Relaxed structures: MgHgZn2TeSe3

The Mg and Zn atoms of MgHgZn2TeSe3 were arranged in different patterns on the sites that they share. All patterns used one cell of 16 atoms with 6 of these sites, and the atoms and the lattice relaxed.

MgHgZn2TeSe3 (Cm), Cm order with 67% unlike pairs, relaxed in HSE06 (VASP):
{"group": "Cm", "cell": {"a": 8.401, "b": 8.456, "c": 7.361, "beta": 124.75}, "sites": [["Hg", "2a", 0.4948, 0, 0.0018], ["Mg", "2a", 0.0245, 0, 0.0171], ["Se", "2a", 0.1067, 0, 0.7304], ["Se", "4b", 0.1315, 0.2449, 0.2674], ["Te", "2a", 0.1254, 0.5, 0.7322], ["Zn", "4b", 0.4928, 0.2617, 0.4919]]}

MgHgZn2TeSe3 (Cm), Cm order with 67% unlike pairs, relaxed in PBEsol (VASP):
{"group": "Cm", "cell": {"a": 8.314, "b": 8.381, "c": 7.316, "beta": 124.57}, "sites": [["Hg", "2a", 0.0075, 0.5, 0.0019], ["Mg", "2a", 0.4916, 0.5, 0.0179], ["Se", "2a", 0.1214, 0.5, 0.7268], ["Se", "4b", 0.1375, 0.2459, 0.2696], ["Te", "2a", 0.1059, 0, 0.7302], ["Zn", "4b", 0.4994, 0.2386, 0.492]]}

MgHgZn2TeSe3 (Cm), Cm order with 67% unlike pairs, relaxed in r2SCAN (VASP):
{"group": "Cm", "cell": {"a": 8.372, "b": 8.425, "c": 7.347, "beta": 124.67}, "sites": [["Hg", "2a", 0.0054, 0.5, 0.998], ["Mg", "2a", 0.4751, 0.5, 0.9829], ["Se", "2a", 0.3956, 0.5, 0.272], ["Se", "4b", 0.3674, 0.256, 0.7307], ["Te", "2a", 0.3749, 0, 0.2692], ["Zn", "4b", 0.0071, 0.2382, 0.5083]]}

MgHgZn2TeSe3 (Cm), Cm order with 50% unlike pairs, relaxed in HSE06 (VASP):
{"group": "Cm", "cell": {"a": 11.889, "b": 8.485, "c": 8.507, "beta": 90.34}, "sites": [["Hg", "2a", 0.0004, 0.5, 0.0034], ["Hg", "2a", 0.4998, 0.5, 0.5101], ["Mg", "4b", 0.2444, 0.2358, 0.2525], ["Se", "2a", 0.3677, 0.5, 0.7629], ["Se", "2a", 0.3787, 0, 0.2666], ["Se", "4b", 0.1287, 0.263, 0.5085], ["Se", "4b", 0.1288, 0.2373, 0.9927], ["Te", "2a", 0.3669, 0, 0.7359], ["Te", "2a", 0.3774, 0.5, 0.2318], ["Zn", "2a", 0.0073, 0, 0.9811], ["Zn", "2a", 0.0074, 0.5, 0.4963], ["Zn", "4b", 0.2453, 0.2621, 0.7523]]}

MgHgZn2TeSe3 (Cm), Cm order with 50% unlike pairs, relaxed in PBEsol (VASP):
{"group": "Cm", "cell": {"a": 11.774, "b": 8.419, "c": 8.461, "beta": 90.37}, "sites": [["Hg", "2a", 0.0003, 0, 0.5095], ["Hg", "2a", 0.0008, 0.5, 0.0033], ["Mg", "4b", 0.2438, 0.2354, 0.253], ["Se", "2a", 0.367, 0.5, 0.7623], ["Se", "2a", 0.3806, 0, 0.2683], ["Se", "4b", 0.1285, 0.2643, 0.511], ["Se", "4b", 0.1287, 0.2363, 0.9907], ["Te", "2a", 0.3657, 0, 0.7357], ["Te", "2a", 0.3787, 0.5, 0.2291], ["Zn", "2a", 0.007, 0.5, 0.4988], ["Zn", "2a", 0.0071, 0, 0.978], ["Zn", "4b", 0.2455, 0.2623, 0.7528]]}

MgHgZn2TeSe3 (Cm), Cm order with 50% unlike pairs, relaxed in r2SCAN (VASP):
{"group": "Cm", "cell": {"a": 11.831, "b": 8.471, "c": 8.498, "beta": 90.4}, "sites": [["Hg", "2a", 0.0001, 0.5, 0.0022], ["Hg", "2a", 0.0002, 0, 0.5105], ["Mg", "4b", 0.2443, 0.2357, 0.2527], ["Se", "2a", 0.367, 0.5, 0.7641], ["Se", "2a", 0.3789, 0, 0.2679], ["Se", "4b", 0.1292, 0.2651, 0.5094], ["Se", "4b", 0.1293, 0.2358, 0.9919], ["Te", "2a", 0.3656, 0, 0.7344], ["Te", "2a", 0.378, 0.5, 0.2302], ["Zn", "2a", 0.0071, 0.5, 0.4969], ["Zn", "2a", 0.0074, 0, 0.98], ["Zn", "4b", 0.245, 0.2628, 0.7529]]}

MgHgZn2TeSe3 (Cc), relaxed in PBEsol (VASP):
{"group": "Cc", "cell": {"a": 11.78, "b": 8.444, "c": 8.437, "beta": 90.34}, "sites": [["Hg", "4a", 0.2491, 0.2443, 0.9946], ["Mg", "4a", 0.0074, 0.4807, 0.2461], ["Se", "4a", 0.1171, 0.0152, 0.4995], ["Se", "4a", 0.1263, 0.4874, 0.4982], ["Se", "4a", 0.376, 0.2593, 0.7351], ["Te", "4a", 0.3789, 0.2523, 0.2677], ["Zn", "4a", 0.0025, 0.009, 0.2475], ["Zn", "4a", 0.2427, 0.2501, 0.5113]]}

MgHgZn2TeSe3 (Cc), relaxed in r2SCAN (VASP):
{"group": "Cc", "cell": {"a": 11.834, "b": 8.488, "c": 8.484, "beta": 90.37}, "sites": [["Hg", "4a", 0.2495, 0.2448, 0.9938], ["Mg", "4a", 0.0076, 0.4815, 0.247], ["Se", "4a", 0.117, 0.0157, 0.4996], ["Se", "4a", 0.1249, 0.4865, 0.4991], ["Se", "4a", 0.3771, 0.258, 0.7341], ["Te", "4a", 0.3788, 0.252, 0.2675], ["Zn", "4a", 0.0024, 0.0088, 0.2475], ["Zn", "4a", 0.2426, 0.2504, 0.5114]]}
